Monoclinic SnZnTe2 from first principles

This crystal was modelled from SnGeTe2 (Cm; itself made from GeTe by substitution) by replacing Ge by Zn.

We optimised the atoms and lattice with plane-wave PBEsol, keeping the symmetry. For comparison we relaxed it with the machine-learned potential MACE-MPA-0.

Computing times, on virtual CPUs of a shared Intel Xeon (Granite Rapids) server
Method | k-points | One run
PBEsol | 11×11×6 | 4.1 min on 1 CPU
r2SCAN | 11×11×6 | 4.2 min on 1 CPU
HSE03 | 6×6×3 | 3.4 min on 2 CPUs
MACE-MPA-0 | n/a | under 1 s on 1 CPU
One run is the wall time to compute the 4-atom cell from scratch, at fixed geometry with those k-points, plus any analysis of its bands, orbitals and charges, which differs between methods.

A machine-learned potential finds that this structure, once disturbed, distorts and gains at least 78 meV per atom. The density of states is a broadened average over interpolated bands, and can be 20% or more from the value at the Fermi level itself. The Fermi velocity is from interpolated bands, which at times puts it 10 to 20% too low.

Property | PBEsol | MACE-MPA-0
Formation energy (eV/atom) | −0.223 | −0.270
Volume per atom (Å³) | 27.47 | 29.24
Bulk modulus (GPa) | 46 | n/a
Density of states at E_F (states/eV per atom) | 0.24 | n/a
Shear modulus (GPa) | 20 | n/a
Debye temperature from elasticity (K) | 194 | n/a
Highest phonon at Γ (cm⁻¹) | 148 | 138
Mean Fermi velocity (10⁵ m/s) | 7.8 | n/a

It has no band gap in PBEsol.

At 0 K, PBEsol finds no imaginary vibration at the zone centre, though MACE-MPA-0 finds almost no stiffness against one strain.

The crystal is monoclinic, Cm (No. 8), with a = 7.648 Å, b = 4.103 Å, c = 7.685 Å, β = 114.3°. Its sites are Zn 2a (0.516, 0, 0.465); Sn 2a (0.980, 0, 0.991); Te 2a (0.754, 0, 0.286), 2a (0.186, 0, 0.737).